Relaxed structures: Si2GeO6

Biaxial strain was applied to Si2GeO6 in the (001) plane. Positive strain is tensile. Indices refer to the conventional cell of the ordered crystal (C2). On the hexagonal axes of the simpler crystal in which Ge and Si aren't told apart, (001) is of the type {0001}. The atoms and the rest of the lattice relaxed, so that the only stress is the imposed one.

Si2GeO6 (C2), +3.6% biaxial strain in the (001) plane, relaxed in PBEsol (GPAW):
{"group": "C2", "cell": {"a": 8.968, "b": 5.099, "c": 5.448, "beta": 90.98}, "sites": [["Ge", "2a", 0, 0.5273, 0], ["O", "4c", 0.0692, 0.3239, 0.767], ["O", "4c", 0.1426, 0.7344, 0.1122], ["O", "4c", 0.2139, 0.9424, 0.5468], ["Si", "4c", 0.2325, 0.2356, 0.6641]]}

Si2GeO6 (C2), +3.6% biaxial strain in the (001) plane, other dimensions held, relaxed in PBEsol (GPAW):
{"group": "C2", "cell": {"a": 8.968, "b": 5.099, "c": 5.522, "beta": 90.67}, "sites": [["Ge", "2a", 0, 0.5259, 0], ["O", "4c", 0.0714, 0.3235, 0.7707], ["O", "4c", 0.1404, 0.7326, 0.1175], ["O", "4c", 0.2141, 0.9448, 0.5445], ["Si", "4c", 0.2339, 0.2362, 0.6638]]}
